Relaxed structures: CoAg

In CoAg, one Ag atom in 16 was replaced by Mg, Ni or Cd. All runs used one cell of 32 atoms, in which the atoms and the lattice relaxed.

Mg substituting for Ag in CoAg (R-3m), 1 in 16, spin-polarized, relaxed in PBEsol:
{"group": "R-3m", "cell": {"a": 10.658, "c": 13.374}, "sites": [["Ag", "9d", 0, 0.5, 0.5], ["Ag", "18g", 0, 0.2482, 0.5], ["Ag", "18h", 0.0836, 0.1672, 0.1658], ["Co", "3a", 0, 0, 0], ["Co", "9e", 0, 0.5, 0], ["Co", "18f", 0, 0.2506, 0], ["Co", "18h", 0.0822, 0.1644, 0.668], ["Mg", "3b", 0, 0, 0.5]]}

Ni substituting for Ag in CoAg (R-3m), 1 in 16, spin-polarized, relaxed in PBEsol:
{"group": "R-3m", "cell": {"a": 10.645, "c": 13.233}, "sites": [["Ag", "9d", 0, 0.5, 0.5], ["Ag", "18g", 0, 0.2466, 0.5], ["Ag", "18h", 0.0837, 0.1673, 0.1679], ["Co", "3a", 0, 0, 0], ["Co", "9e", 0, 0.5, 0], ["Co", "18f", 0, 0.2485, 0], ["Co", "18h", 0.0781, 0.1561, 0.6615], ["Ni", "3b", 0, 0, 0.5]]}

Cd substituting for Ag in CoAg (R-3m), 1 in 16, spin-polarized, relaxed in PBEsol:
{"group": "R-3m", "cell": {"a": 10.695, "c": 13.364}, "sites": [["Ag", "9d", 0, 0.5, 0.5], ["Ag", "18g", 0, 0.2508, 0.5], ["Ag", "18h", 0.0832, 0.1664, 0.1666], ["Cd", "3b", 0, 0, 0.5], ["Co", "3a", 0, 0, 0], ["Co", "9e", 0, 0.5, 0], ["Co", "18f", 0, 0.2499, 0], ["Co", "18h", 0.0849, 0.1699, 0.6678]]}
